Relaxed structures: Nb3SnS6

One point defect at a time was put into Nb3SnS6: S-on-Sn antisite; Nb interstitial. The perfect cell has 40 atoms. Its lattice was held, and the atoms relaxed.

Nb3SnS6 (P6322), relaxed in r2SCAN+D3(BJ):
{"group": "P6_322", "cell": {"a": 5.798, "c": 14.284}, "sites": [["Nb", "2a", 0, 0, 0], ["Nb", "4f", "1/3", "2/3", 0.5011], ["S", "12i", 0.0008, 0.3327, 0.6087], ["Sn", "2c", "1/3", "2/3", 0.25]]}

A neutral S-on-Sn antisite in Nb3SnS6 (P6322), 40-atom cell, relaxed in r2SCAN:
40
Lattice="5.8307 0 0 -2.9153 5.0495 0 0 0 28.9298" pbc="T T T"
S 3.735 0.183 1.418
S 0.811 1.863 1.399
S 3.742 3.555 1.399
S 2.106 3.005 3.904
S 4.927 1.482 5.788
S -0.902 4.849 5.788
S 2.046 3.107 5.856
Nb 3.023 1.414 7.347
Nb 0.007 3.178 7.335
Nb -2.827 4.908 7.335
S 2.006 3.176 8.801
S 4.943 1.495 8.929
S -0.921 4.842 8.929
Sn 2.916 1.604 10.927
S 0.937 1.65 12.93
S 3.854 3.341 12.93
S 0.95 5.014 12.939
Nb 2.88 1.656 14.498
Nb -0.033 3.336 14.464
Nb 2.888 5.024 14.482
S 0.935 1.657 16.036
S 3.849 3.344 16.025
S 0.945 5.026 16.023
Sn -0.061 3.394 18.065
S 1.849 0.074 20.079
S 4.767 1.751 20.09
S 1.858 3.448 20.09
Nb 5.743 0.081 21.636
Nb 2.821 1.759 21.616
Nb -0.096 3.444 21.654
S 1.849 0.083 23.184
S 4.762 1.759 23.184
S 1.852 3.452 23.173
Sn 2.792 1.819 25.254
S 0.82 1.853 27.248
S 3.747 3.542 27.248
S 3.748 0.159 27.255
Nb 5.677 0.168 28.819
Nb 2.767 1.859 28.824
Nb -0.138 3.543 28.819

A neutral S-on-Sn antisite in Nb3SnS6 (P6322), 40-atom cell, relaxed in PBEsol:
40
Lattice="5.7536 0 0 -2.8768 4.9827 0 0 0 28.752" pbc="T T T"
S 3.653 0.239 1.533
S 0.769 1.912 1.511
S 3.646 3.573 1.511
S 2.174 2.801 3.717
S 4.874 1.42 5.645
S -0.859 4.753 5.645
S 2.052 3.011 5.705
Nb 3.003 1.363 7.225
Nb 0.039 3.089 7.189
Nb -2.764 4.793 7.189
S 1.998 3.103 8.678
S 4.913 1.43 8.79
S -0.887 4.725 8.79
Sn 2.898 1.546 10.779
S 0.933 1.611 12.806
S 3.815 3.279 12.807
S 0.948 4.925 12.821
Nb -0.024 3.272 14.349
Nb 2.85 1.616 14.372
Nb 2.861 4.94 14.362
S 0.934 1.617 15.921
S 3.803 3.281 15.906
S 0.943 4.945 15.904
Sn -0.06 3.351 17.954
S 1.813 0.094 19.979
S 4.69 1.747 19.994
S 1.824 3.422 19.996
Nb 5.656 0.102 21.541
Nb 2.771 1.755 21.526
Nb -0.108 3.42 21.553
S 1.812 0.101 23.094
S 4.688 1.758 23.093
S 1.812 3.431 23.078
Sn 2.732 1.836 25.165
S 3.672 0.205 27.177
S 0.777 1.884 27.175
S 3.665 3.551 27.175
Nb 5.567 0.222 28.748
Nb 2.701 1.887 28.744
Nb -0.166 3.555 28.748

A neutral S-on-Sn antisite in Nb3SnS6 (P6322), 40-atom cell, relaxed in r2SCAN+D3(BJ):
40
Lattice="5.7984 0 0 -2.8992 5.0216 0 0 0 28.5684" pbc="T T T"
S 3.686 0.226 1.493
S 0.774 1.896 1.465
S 3.695 3.582 1.464
S 2.157 2.882 3.76
S 4.915 1.444 5.632
S -0.874 4.797 5.632
S 2.064 3.047 5.716
Nb 3.028 1.376 7.209
Nb 0.028 3.132 7.184
Nb -2.791 4.852 7.184
S 2.011 3.138 8.661
S 4.945 1.458 8.787
S -0.901 4.779 8.787
Sn 2.912 1.576 10.744
S 0.934 1.632 12.726
S 3.842 3.316 12.726
S 0.954 4.971 12.739
Nb 2.869 1.638 14.297
Nb -0.028 3.308 14.267
Nb 2.879 4.988 14.284
S 0.938 1.637 15.844
S 3.827 3.316 15.83
S 0.948 4.995 15.829
Sn -0.06 3.376 17.838
S 1.831 0.087 19.823
S 4.73 1.748 19.837
S 1.846 3.439 19.839
Nb 5.705 0.093 21.388
Nb 2.797 1.759 21.369
Nb -0.105 3.436 21.403
S 1.829 0.09 22.942
S 4.731 1.761 22.942
S 1.829 3.45 22.926
Sn 2.759 1.835 24.975
S 0.788 1.877 26.945
S 3.705 3.561 26.945
S 3.707 0.189 26.952
Nb 5.616 0.201 28.522
Nb 2.727 1.887 28.524
Nb -0.157 3.563 28.522

A neutral Nb interstitial in Nb3SnS6 (P6322), 40-atom cell, relaxed in r2SCAN:
{"group": "P312", "cell": {"a": 5.831, "c": 28.93}, "sites": [["Nb", "1e", "2/3", "1/3", 0], ["Nb", "2g", 0, 0, 0.1191], ["Nb", "2g", 0, 0, 0.3738], ["Nb", "2h", "1/3", "2/3", 0.1179], ["Nb", "2h", "1/3", "2/3", 0.3731], ["Nb", "2i", "2/3", "1/3", 0.1197], ["Nb", "2i", "2/3", "1/3", 0.3742], ["S", "6l", 0.0005, 0.3332, 0.5727], ["S", "6l", 0.0008, 0.3324, 0.6802], ["S", "6l", 0.0038, 0.3352, 0.1728], ["S", "6l", 0.337, 0.019, 0.0644], ["Sn", "1c", "1/3", "2/3", 0], ["Sn", "1d", "1/3", "2/3", 0.5], ["Sn", "2i", "2/3", "1/3", 0.2523]]}

A neutral Nb interstitial in Nb3SnS6 (P6322), 40-atom cell, relaxed in PBEsol:
{"group": "P312", "cell": {"a": 5.754, "c": 28.752}, "sites": [["Nb", "1e", "2/3", "1/3", 0], ["Nb", "2g", 0, 0, 0.1191], ["Nb", "2g", 0, 0, 0.3735], ["Nb", "2h", "1/3", "2/3", 0.1174], ["Nb", "2h", "1/3", "2/3", 0.3731], ["Nb", "2i", "2/3", "1/3", 0.1196], ["Nb", "2i", "2/3", "1/3", 0.3738], ["S", "6l", 0.0018, 0.3326, 0.6807], ["S", "6l", 0.0048, 0.336, 0.1731], ["S", "6l", 0.333, 0.0004, 0.5725], ["S", "6l", 0.3362, 0.0198, 0.0641], ["Sn", "1c", "1/3", "2/3", 0], ["Sn", "1d", "1/3", "2/3", 0.5], ["Sn", "2i", "2/3", "1/3", 0.2511]]}

A neutral Nb interstitial in Nb3SnS6 (P6322), 40-atom cell, relaxed in r2SCAN+D3(BJ):
{"group": "P312", "cell": {"a": 5.798, "c": 28.568}, "sites": [["Nb", "1e", "2/3", "1/3", 0], ["Nb", "2g", 0, 0, 0.1201], ["Nb", "2g", 0, 0, 0.3738], ["Nb", "2h", "1/3", "2/3", 0.1187], ["Nb", "2h", "1/3", "2/3", 0.3733], ["Nb", "2i", "2/3", "1/3", 0.1206], ["Nb", "2i", "2/3", "1/3", 0.3742], ["S", "6l", 0.0019, 0.3326, 0.6809], ["S", "6l", 0.0047, 0.3353, 0.1745], ["S", "6l", 0.3329, 0.0007, 0.5718], ["S", "6l", 0.3362, 0.0188, 0.0646], ["Sn", "1c", "1/3", "2/3", 0], ["Sn", "1d", "1/3", "2/3", 0.5], ["Sn", "2i", "2/3", "1/3", 0.2514]]}
